Relaxed structures: Ta2NbVO10

In Ta2NbVO10, one Ta atom in 4 (site 1 of 2) was replaced by Ti or Mo. All runs used one cell of 28 atoms, in which the atoms and the lattice relaxed.

Ta2NbVO10 (Amm2), relaxed in r2SCAN:
{"group": "Amm2", "cell": {"a": 7.007, "b": 7.034, "c": 9.242}, "sites": [["Nb", "2a", 0, 0, 0.1969], ["O", "2a", 0, 0, 0.9844], ["O", "2b", 0.5, 0, 0.5062], ["O", "4c", 0.2114, 0, 0.7047], ["O", "4c", 0.2851, 0, 0.1815], ["O", "4d", 0, 0.2211, 0.3016], ["O", "4e", 0.5, 0.2207, 0.8167], ["Ta", "2b", 0.5, 0, 0.2965], ["Ta", "2b", 0.5, 0, 0.7087], ["V", "2a", 0, 0, 0.7984]]}

Ti substituting for Ta (site 1 of 2) in Ta2NbVO10 (Amm2), 1 in 4, spin-polarized, relaxed in r2SCAN:
28
Lattice="0 -7.0333 0 7.0338 -3.5167 4.6355 -7.0338 -3.5167 4.6355" pbc="T T T"
O -1.97 -7.033 1.719
Nb 0.013 -7.033 1.793
O 1.987 -7.033 1.799
O -1.473 -3.517 1.924
O 1.496 -3.517 1.886
O -3.517 -8.992 2.826
O -0.013 -8.612 2.759
Ta -3.517 -7.033 2.752
O -0.013 -5.455 2.759
O -3.517 -5.075 2.826
V -0.005 -3.517 2.754
O 3.517 -9.006 2.93
Ta 3.517 -7.033 2.855
O 3.517 -5.06 2.93
O -0.037 -3.517 4.5
O -3.517 -7.033 4.672
O 3.517 -7.033 4.74
O -1.987 -10.55 6.435
Nb -0.013 -10.55 6.428
O 1.97 -10.55 6.354
O -1.496 -7.033 6.522
Ta -3.517 -7.033 6.557
O 1.473 -7.033 6.56
Ti 3.517 -7.033 6.561
O 0.013 -12.128 7.395
O 0.013 -8.972 7.395
V 0.005 -7.033 7.39
O 0.037 -7.033 9.136

Ti substituting for Ta (site 1 of 2) in Ta2NbVO10 (Amm2), 1 in 4, spin-polarized, relaxed in PBEsol:
28
Lattice="0 -7.0362 0 7.0403 -3.5181 4.6455 -7.0403 -3.5181 4.6455" pbc="T T T"
O -1.957 -7.036 1.748
Nb 0.015 -7.036 1.785
O 1.986 -7.036 1.817
O 1.512 -3.518 1.904
O -1.488 -3.518 1.956
O 0.004 -8.628 2.735
O 0.004 -5.444 2.735
O -3.52 -8.991 2.819
Ta -3.52 -7.036 2.767
O -3.52 -5.082 2.819
V -0.008 -3.518 2.761
O 3.52 -9.005 2.932
Ta 3.52 -7.036 2.87
O 3.52 -5.067 2.932
O -0.044 -3.518 4.51
O -3.52 -7.036 4.681
O 3.52 -7.036 4.755
Nb -0.015 -10.554 6.431
O 1.957 -10.554 6.394
O -1.986 -10.554 6.462
O -1.512 -7.036 6.55
Ta -3.52 -7.036 6.569
O 1.488 -7.036 6.601
Ti 3.52 -7.036 6.575
O -0.004 -12.146 7.38
O -0.004 -8.962 7.38
V 0.008 -7.036 7.406
O 0.044 -7.036 9.156

Mo substituting for Ta (site 1 of 2) in Ta2NbVO10 (Amm2), 1 in 4, spin-polarized, relaxed in r2SCAN:
28
Lattice="0 -6.9889 0 6.9692 -3.4944 4.6266 -6.9692 -3.4944 4.6266" pbc="T T T"
O 2.019 -6.989 1.644
O -1.999 -6.989 1.682
Nb -0.002 -6.989 1.799
O -1.54 -3.494 1.91
O 1.481 -3.494 1.876
Ta 3.485 -6.989 2.731
O 0.003 -8.527 2.778
Ta -3.485 -6.989 2.764
O 0.003 -5.451 2.778
V -0.009 -3.494 2.755
O -3.485 -8.978 2.928
O -3.485 -4.999 2.928
O 3.485 -8.941 2.984
O 3.485 -5.037 2.984
O -0.008 -3.494 4.476
O -3.485 -6.989 4.69
O 3.485 -6.989 4.748
O -2.019 -10.483 6.271
O 1.999 -10.483 6.309
Nb 0.002 -10.483 6.426
O -1.481 -6.989 6.502
O 1.54 -6.989 6.537
Mo 3.485 -6.989 6.541
Ta -3.485 -6.989 6.582
O -0.003 -12.022 7.405
O -0.003 -8.945 7.405
V 0.009 -6.989 7.381
O 0.008 -6.989 9.103

Mo substituting for Ta (site 1 of 2) in Ta2NbVO10 (Amm2), 1 in 4, spin-polarized, relaxed in PBEsol:
28
Lattice="0 -6.9848 0 6.9697 -3.4924 4.6332 -6.9697 -3.4924 4.6332" pbc="T T T"
O -1.99 -6.985 1.695
O 2.011 -6.985 1.659
Nb -0.003 -6.985 1.794
O -1.548 -3.492 1.93
O 1.49 -3.492 1.892
Ta 3.485 -6.985 2.742
O -0.002 -8.538 2.759
Ta -3.485 -6.985 2.774
O -0.002 -5.432 2.759
V -0.01 -3.492 2.761
O -3.485 -8.969 2.918
O -3.485 -5.001 2.918
O 3.485 -8.933 2.992
O 3.485 -5.037 2.992
O -0.003 -3.492 4.485
O -3.485 -6.985 4.697
O 3.485 -6.985 4.754
O -2.011 -10.477 6.292
O 1.99 -10.477 6.329
Nb 0.003 -10.477 6.427
O -1.49 -6.985 6.525
Mo 3.485 -6.985 6.55
Ta -3.485 -6.985 6.592
O 1.548 -6.985 6.563
O 0.002 -12.03 7.392
O 0.002 -8.924 7.392
V 0.01 -6.985 7.394
O 0.003 -6.985 9.118
